ErSmMn12As7 (P-6)

The starting structure is that of Er2Fe12P7 (P-6), with the Er on one of its sites replaced by Sm, Fe replaced by Mn, and P replaced by As.

Method
VASP relaxed the atoms and the lattice in PBE, with PBE PAW potentials (Mn_pv, As, Sm_3, Er_3), a 520 eV cutoff, Gaussian smearing of 0.1 eV and 3×3×7 k-points along the computed cell's own vectors. The spins are collinear and spin–orbit coupling is left out, so no moment has an orbital part. An atom's moment is the part within a sphere round it, so the atoms' moments needn't add up to the cell's. In a test, such moments on V to Ni lay typically 0.2 to 0.4 μB from measured ordered moments. In a test, a search of spin orders like the one below ended with antiparallel spins for three in four known antiferromagnets, and with parallel ones for seven in eight ferromagnets.

Computing times, on virtual CPUs of a shared Intel Xeon server
Method | k-points | Work | Runs | Total CPU time
PBE (VASP) | 3×3×7 | 1 cell of 21 atoms, relaxed | 5 | 3.7 h
A total includes any relaxation, mostly from another method's geometry, and further runs for band edges, spin states, other properties or references, whose cells and meshes can differ.

The 4f electrons of Sm are frozen in the core, as in Sm³⁺, so no computed moment includes theirs. By Hund's rules the free ion has 0.71 μB, from spin and orbit together, and a crystal's field can lower that. The 4f electrons of Er are frozen in the core, as in Er³⁺, so no computed moment includes theirs. By Hund's rules the free ion has 9 μB, from spin and orbit together, and a crystal's field can lower that. The PBE formation energy is against the pure elements, each relaxed by the same method, and has no fitted corrections. In a test on known compounds, such values lay typically 0.05 eV per atom from measured enthalpies, and over 0.18 in one case of ten. It doesn't show whether the crystal is stable against other compounds.

Structure
The crystal is hexagonal, P-6 (No. 174), with a = 9.891 Å, c = 3.654 Å. These and the sites are of the conventional cell, and the computed one has 21 atoms.

Element | Site | Position | Spin moment in PBE, without the 4f electrons of Sm and Er (μB)
Mn | 3j | 0.0437, 0.6095, 0 | 2.35
Mn | 3j | 0.2802, 0.1167, 0 | 2.10
Mn | 3k | 0.4293, 0.0472, 1/2 | 1.88
Mn | 3k | 0.1355, 0.2209, 1/2 | 3.12
As | 3j | 0.1289, 0.4095, 0 | −0.08
As | 3k | 0.4224, 0.2921, 1/2 | −0.08
As | 1a | 0, 0, 0 | −0.12
Sm | 1d | 1/3, 2/3, 1/2 | −0.10
Er | 1e | 2/3, 1/3, 0 | −0.15

Results
Net spin moment of the 21-atom cell, without the 4f electrons of Sm and Er: PBE gives 27.87 μB
Formation energy: PBE gives −0.369 eV/atom
Volume: PBE gives 14.74 Å³ per atom

In PBE the state given has parallel spins, and no gap or one of under 0.1 eV. Its spins started with sizes of 4 μB on Mn. The crystal was first relaxed from a start with parallel spins, and two other patterns of signs were then tried at that geometry. The first state is the one given. The nearest other had antiparallel spins that don't cancel, with a net moment of 22.95 μB for this cell, and lay 19 meV per atom of Mn above it. An order that wasn't tried may lie lower. The relaxation kept the symmetry of the atoms and their starting spins. Any distortions of under 0.02 Å were then averaged out.